Hexagonal RuGa2Al6 from first principles

The starting structure is a calculated one from the Alexandria database (agm003501129).

Method
Our DFT code relaxed the cell in r2SCAN, with our DFT code's soft PAW datasets, plane waves to 500 eV, Gaussian smearing of 0.1 eV. A copy was also relaxed with the hybrid HSE06 (our DFT code), PBEsol (our DFT code) and the machine-learned potential PET-OMat-S.

Computing times, on virtual CPUs of a shared AMD EPYC server
Method | k-points | One run
r2SCAN (our DFT code) | 6×6×11 | 49 s on 1 CPU
r2SCAN (VASP) | 6×6×11 | not given
PBEsol (our DFT code) | 6×6×11 | 36 s on 1 CPU
r2SCAN+SOC (our DFT code) | 6×6×11 | 1.9 min on 1 CPU
TM (VASP) | 6×6×11 | not given
HSE06 (our DFT code) | 6×6×10 | 74 s on 6 CPUs
HSEsol (our DFT code) | 6×6×10 | 80 s on 6 CPUs
PET-OMat-S | n/a | under 1 s on 1 CPU
PBEsol+DMFT (w2dynamics) | 12×6×6 | not given
One run is the wall time to compute the 9-atom cell from scratch, at fixed geometry with those k-points, plus any analysis of its bands, orbitals and charges, which differs between methods. DMFT's k-points and times are for primitive cells, which can have fewer atoms, and one run covers its bands and all the iterations of its loop.

The resistivity is only the part that phonons cause in a perfect, ordered crystal, by the Boltzmann equation with harmonic phonons and no thermal expansion. In tests, half of 74 compounds measured 1.1 to 2 times r2SCAN's value, or 1.2 to 2.1 times PBEsol's, in part from their defects. A quarter measured more, carbides often several times as much, and a few about a third less than was computed. The mean over directions is the inverse of the mean conductivity, and is near a polycrystal's value. HSE06 tends to make a metal's bands too wide and its moments too large, so a GGA is often nearer to measurement. The density of states is a broadened average over interpolated bands, and can be 20% or more from the value at the Fermi level itself.

Structure
Hexagonal, P-62m (No. 189), with a = 7.096 Å, c = 3.262 Å
Al 3f (0, 0.6316, 0), 3g (0, 0.2732, 1/2)
Ga 2d (1/3, 2/3, 1/2)
Ru 1a (0, 0, 0)

Stability
At 0 K, PBEsol finds no imaginary vibration in a supercell of 144 atoms.

Properties
Property | r2SCAN | HSE06 | PBEsol | PET-OMat-S
Formation energy (eV/atom) | −0.207 | −0.269 | −0.217 | −0.206
Volume per atom (Å³) | 15.81 | 15.96 | 15.84 | 16.32
Resistivity from phonons at 300 K (mean over directions), in μΩ cm | n/a | n/a | 15.8 | n/a
Bulk modulus (GPa) | n/a | n/a | 98 | 86
Density of states at E_F (states/eV per atom) | 0.25 | 0.22 | 0.28 | n/a
Highest phonon at Γ (cm⁻¹) | n/a | n/a | 331 | 315

It has no band gap in r2SCAN. It has none in HSE06 or HSEsol either. Dynamical mean-field theory (PBEsol+DMFT in w2dynamics; U = 4.7 eV and J = 0.62 eV on Ru d) describes the paramagnet at 600 K. Such results depend on U and J. The paramagnet is a Fermi liquid. It has a mass enhancement of 1.0 and no large unscreened d moment.